Relaxed structures: RbCdF3

In RbCdF3, one Cd atom in 7 was replaced by Ga, Ag or In. All runs used one cell of 35 atoms, in which the atoms and the lattice relaxed.

RbCdF3 (Pm-3m), relaxed in r2SCAN (VASP):
{"group": "Pm-3m", "cell": {"a": 4.428}, "sites": [["Cd", "1b", 0.5, 0.5, 0.5], ["F", "3c", 0, 0.5, 0.5], ["Rb", "1a", 0, 0, 0]]}

Ga substituting for Cd in RbCdF3 (Pm-3m), 1 in 7, relaxed in r2SCAN (VASP):
{"group": "R-3", "cell": {"a": 16.462, "c": 7.623}, "sites": [["Cd", "18f", 0.0458, 0.2333, 0.1749], ["F", "9e", 0, 0.5, 0], ["F", "18f", 0.0204, 0.1045, 0.354], ["F", "18f", 0.025, 0.6158, 0.3273], ["F", "18f", 0.0678, 0.8594, 0.0057], ["Ga", "3b", 0, 0, 0.5], ["Rb", "3a", 0, 0, 0], ["Rb", "18f", 0.0483, 0.2428, 0.6698]]}

Ga substituting for Cd in RbCdF3 (Pm-3m), 1 in 7, relaxed in PBEsol (VASP):
{"group": "R-3", "cell": {"a": 16.445, "c": 7.611}, "sites": [["Cd", "18f", 0.0462, 0.2339, 0.1737], ["F", "9e", 0, 0.5, 0], ["F", "18f", 0.0209, 0.105, 0.3533], ["F", "18f", 0.0258, 0.6156, 0.3282], ["F", "18f", 0.067, 0.8589, 0.0071], ["Ga", "3b", 0, 0, 0.5], ["Rb", "3a", 0, 0, 0], ["Rb", "18f", 0.0483, 0.242, 0.6694]]}

Ag substituting for Cd in RbCdF3 (Pm-3m), 1 in 7, spin-polarized, relaxed in r2SCAN (VASP):
{"group": "R-3", "cell": {"a": 16.542, "c": 7.658}, "sites": [["Ag", "3b", 0, 0, 0.5], ["Cd", "18f", 0.0475, 0.2382, 0.1665], ["F", "9e", 0, 0.5, 0], ["F", "18f", 0.0242, 0.6188, 0.3325], ["F", "18f", 0.0243, 0.1194, 0.3339], ["F", "18f", 0.0712, 0.8575, 0.0001], ["Rb", "3a", 0, 0, 0], ["Rb", "18f", 0.0471, 0.2356, 0.6652]]}

Ag substituting for Cd in RbCdF3 (Pm-3m), 1 in 7, spin-polarized, relaxed in PBEsol (VASP):
{"group": "R-3", "cell": {"a": 16.516, "c": 7.646}, "sites": [["Ag", "3b", 0, 0, 0.5], ["Cd", "18f", 0.0475, 0.2382, 0.1665], ["F", "9e", 0, 0.5, 0], ["F", "18f", 0.0245, 0.6186, 0.332], ["F", "18f", 0.0245, 0.1197, 0.3341], ["F", "18f", 0.071, 0.8576, 0.0003], ["Rb", "3a", 0, 0, 0], ["Rb", "18f", 0.047, 0.2348, 0.6647]]}

In substituting for Cd in RbCdF3 (Pm-3m), 1 in 7, relaxed in r2SCAN (VASP):
{"group": "R-3", "cell": {"a": 16.608, "c": 7.692}, "sites": [["Cd", "18f", 0.0476, 0.2369, 0.1687], ["F", "9e", 0, 0.5, 0], ["F", "18f", 0.0224, 0.114, 0.3399], ["F", "18f", 0.0245, 0.6179, 0.3323], ["F", "18f", 0.0694, 0.8575, 0.0027], ["In", "3b", 0, 0, 0.5], ["Rb", "3a", 0, 0, 0], ["Rb", "18f", 0.0489, 0.2444, 0.6704]]}

In substituting for Cd in RbCdF3 (Pm-3m), 1 in 7, relaxed in PBEsol (VASP):
{"group": "R-3", "cell": {"a": 16.585, "c": 7.681}, "sites": [["Cd", "18f", 0.0478, 0.2371, 0.1683], ["F", "9e", 0, 0.5, 0], ["F", "18f", 0.0229, 0.1143, 0.3397], ["F", "18f", 0.0245, 0.6177, 0.3334], ["F", "18f", 0.0689, 0.8571, 0.0036], ["In", "3b", 0, 0, 0.5], ["Rb", "3a", 0, 0, 0], ["Rb", "18f", 0.049, 0.2447, 0.6706]]}
